NaMnPbO4 (Cmcm)

The starting structure is that of NaCdVO4 (Cmcm), with V replaced by Mn, and Cd replaced by Pb.

VASP relaxed the atoms and the lattice in PBE+U, with PBE PAW potentials (O, Na_pv, Mn_pv, Pb_d), a 520 eV cutoff, Gaussian smearing of 0.05 eV, U = 3.9 eV on Mn d and 5×5×3 k-points along the computed cell's own vectors. r2SCAN was run once at that geometry, with no U, from the same starting spins. The spins are collinear and spin–orbit coupling is left out, so no moment has an orbital part. An atom's moment is the part within a sphere round it, so the atoms' moments needn't add up to the cell's. In a test, such moments on V to Ni lay typically 0.2 to 0.4 μB from measured ordered moments. In a test, a search of spin orders like the one below ended with antiparallel spins for three in four known antiferromagnets, and with parallel ones for seven in eight ferromagnets.

Computing times, on virtual CPUs of a shared Intel Xeon server
Method | k-points | Work | Runs | Total CPU time
PBE+U (VASP) | 5×5×3 | 1 cell of 14 atoms, relaxed | 5 | 1.9 h
r2SCAN (VASP) | 5×5×3 | 1 cell of 14 atoms, fixed geometry | 1 | 25 min
A total includes any relaxation, mostly from another method's geometry, and further runs for band edges, spin states, other properties or references, whose cells and meshes can differ.

The PBE+U formation energy is against the pure elements, each relaxed by the same method but with no U on Mn. It includes the fitted corrections of Wang et al. (2021) that the Materials Project uses: −0.687 eV for each O and −1.668 eV for each Mn. In a test on known compounds, such values lay typically 0.05 eV per atom from measured enthalpies, and over 0.18 in one case of ten. It doesn't show whether the crystal is stable against other compounds.

The crystal is orthorhombic, Cmcm (No. 63), with a = 6.163 Å, b = 9.649 Å, c = 7.415 Å. These and the sites are of the conventional cell, and the computed one has 14 atoms.

Element | Site | Position | Spin moment in PBE+U (μB) | Spin moment in r2SCAN (μB)
O | 8g | 0.2260, 0.4636, 1/4 | −0.03 | 0.02
O | 8f | 0, 0.2542, 0.0614 | −0.02 | 0.04
Na | 4c | 0, 0.6725, 1/4 | 0.00 | 0.00
Mn | 4c | 0, 0.3538, 1/4 | 2.01 | 1.76
Pb | 4a | 0, 0, 0 | 0.00 | 0.01

Property | Method and value
Net spin moment of the 14-atom cell | PBE+U gives 4.00 μB, r2SCAN gives 4.00 μB
Formation energy | PBE+U gives −1.621 eV/atom
Volume | PBE+U gives 15.75 Å³ per atom

In PBE+U the state given has parallel spins, and a gap at the computed k-points. Its spins started with sizes of 5 μB on Mn. The crystal was first relaxed from a start with parallel spins, and two other patterns of signs were then tried at that geometry. The first state is the one given. The nearest other had antiparallel spins that cancel, and lay 6 meV per atom of Mn above it. So small a difference leaves the true order open. The relaxation kept the symmetry of the atoms and their starting spins. Any distortions of under 0.02 Å were then averaged out.